Crystal record: Y5TeSe5 (C2/m)

The starting structure is a calculated one from the Alexandria database (agm006056501).

Method
The geometry is from r2SCAN (our DFT code, 500 eV cutoff) under symmetry constraints. Single-point runs followed with the hybrid HSE06 (our DFT code). Values from PBEsol (our DFT code) and the machine-learned potential SevenNet-0 follow a separate relaxation.

Computing times, on virtual CPUs of a shared AMD EPYC server
Method | k-points | One run
r2SCAN (our DFT code) | 6×6×4 | 1.8 min on 1 CPU
r2SCAN (VASP) | 6×6×4 | not given
PBEsol (our DFT code) | 6×6×4 | 53 s on 1 CPU
r2SCAN+SOC (our DFT code) | 6×6×4 | 2.5 min on 4 CPUs
OFR2 (VASP) | 6×6×4 | not given
TM (VASP) | 6×6×4 | not given
HSE06 (our DFT code) | 6×6×4 | 2.3 min on 8 CPUs
SevenNet-0 | n/a | under 1 s on 1 CPU
One run is the wall time to compute the 11-atom cell from scratch, at fixed geometry with those k-points, plus any analysis of its bands, orbitals and charges, which differs between methods.

HSE06 tends to make a metal's bands too wide and its moments too large, so a GGA is often nearer to measurement. The density of states is a broadened average over interpolated bands, and can be 20% or more from the value at the Fermi level itself.

Properties
Property | r2SCAN | HSE06 | PBEsol | SevenNet-0
Formation energy (eV/atom) | −2.023 | n/a | −1.797 | −1.758
Volume per atom (Å³) | 26.96 | n/a | 25.85 | 27.03
Bulk modulus (GPa) | n/a | n/a | 65 | 64
Density of states within 0.4 eV of E_F (states/eV per atom) | 0.34 | 0.30 | 0.35 | n/a
Shear modulus (GPa) | n/a | n/a | 37 | 29
Debye temperature from elasticity (K) | n/a | n/a | 287 | 255
Highest phonon at Γ (cm⁻¹) | n/a | n/a | 248 | 222

It has no band gap in r2SCAN, and the states at the Fermi level are mainly Y d. It has none in HSE06 either.

Stability
At 0 K, PBEsol finds no imaginary vibration at the zone centre.

Structure
data_Y5TeSe5
_symmetry_space_group_name_H-M 'C2/m'
_symmetry_Int_Tables_number 12
_cell_length_a 12.984
_cell_length_b 5.831
_cell_length_c 8.24
_cell_angle_alpha 90
_cell_angle_beta 108.07
_cell_angle_gamma 90
loop_
_atom_site_label
_atom_site_fract_x
_atom_site_fract_y
_atom_site_fract_z
Se1 0 0.5 0.5
Se2 0.1626 0 0.3336
Se3 0.8279 0 0.1605
Y1 0 0 0
Y2 0.3305 0 0.6516
Y3 0.3347 0 0.1825
Te1 0 0.5 0